Relaxed structures: Ag2O

In Ag2O, every O atom was replaced by S or Se. Each began in the structure of Ag2O, and the atoms and the lattice relaxed within its symmetry.

Ag2O (Pn-3m), relaxed in PBE+D3 (CP2K):
{"group": "Pn-3m", "origin": 2, "cell": {"a": 4.824}, "sites": [["Ag", "4c", 0, 0, 0.5], ["O", "2a", 0.25, 0.25, 0.25]]}

Ag2S (Pn-3m), relaxed in PBEsol (GPAW):
{"group": "Pn-3m", "origin": 2, "cell": {"a": 5.333}, "sites": [["Ag", "4c", 0, 0, 0.5], ["S", "2a", 0.25, 0.25, 0.25]]}

Ag2S (Pn-3m), relaxed in WC (ABINIT):
{"group": "Pn-3m", "origin": 2, "cell": {"a": 5.342}, "sites": [["Ag", "4c", 0, 0, 0.5], ["S", "2a", 0.25, 0.25, 0.25]]}

Ag2S (Pn-3m), relaxed in PBE+D3 (CP2K):
{"group": "Pn-3m", "origin": 2, "cell": {"a": 5.403}, "sites": [["Ag", "4c", 0, 0, 0.5], ["S", "2a", 0.25, 0.25, 0.25]]}

Ag2Se (Pn-3m), unstable to distortion according to a learned potential, relaxed in WC (ABINIT):
{"group": "Pn-3m", "origin": 2, "cell": {"a": 5.607}, "sites": [["Ag", "4c", 0, 0, 0.5], ["Se", "2a", 0.25, 0.25, 0.25]]}

Ag2Se (Pn-3m), unstable to distortion according to a learned potential, relaxed in PBE+D3 (CP2K):
{"group": "Pn-3m", "origin": 2, "cell": {"a": 5.657}, "sites": [["Ag", "4c", 0, 0, 0.5], ["Se", "2a", 0.25, 0.25, 0.25]]}
